Relaxed structures: TaWS4

One point defect at a time was put into TaWS4: S vacancy (next to 3 Ta); W vacancy. The perfect cell has 24 atoms. Its lattice was held, and the atoms relaxed.

A neutral S vacancy (next to 3 Ta) in TaWS4 (P-6m2), 24-atom cell, relaxed in rev-vdW-DF2 (Quantum ESPRESSO):
{"group": "P3m1", "cell": {"a": 6.494, "c": 12.284}, "sites": [["S", "1a", 0, 0, 0.8972], ["S", "1b", "1/3", "2/3", 0.3742], ["S", "1b", "1/3", "2/3", 0.6266], ["S", "3d", 0.0001, 0.5, 0.8639], ["S", "3d", 0.0046, 0.5023, 0.1302], ["S", "3d", 0.3326, 0.1663, 0.6267], ["S", "3d", 0.3333, 0.1667, 0.3741], ["Ta", "1b", "1/3", "2/3", 0.9964], ["Ta", "3d", 0.3631, 0.1816, 0.9967], ["W", "1a", 0, 0, 0.5002], ["W", "3d", 0.0001, 0.5001, 0.5005]]}

A neutral W vacancy in TaWS4 (P-6m2), 24-atom cell, relaxed in rev-vdW-DF2 (Quantum ESPRESSO):
{"group": "P-6m2", "cell": {"a": 6.494, "c": 12.284}, "sites": [["S", "2g", 0, 0, 0.1295], ["S", "2h", "1/3", "2/3", 0.3774], ["S", "6n", 0.0003, 0.5001, 0.1298], ["S", "6n", 0.3427, 0.1714, 0.3735], ["Ta", "1c", "1/3", "2/3", 0], ["Ta", "3j", 0.334, 0.167, 0], ["W", "3k", 0.5076, 0.0152, 0.5]]}
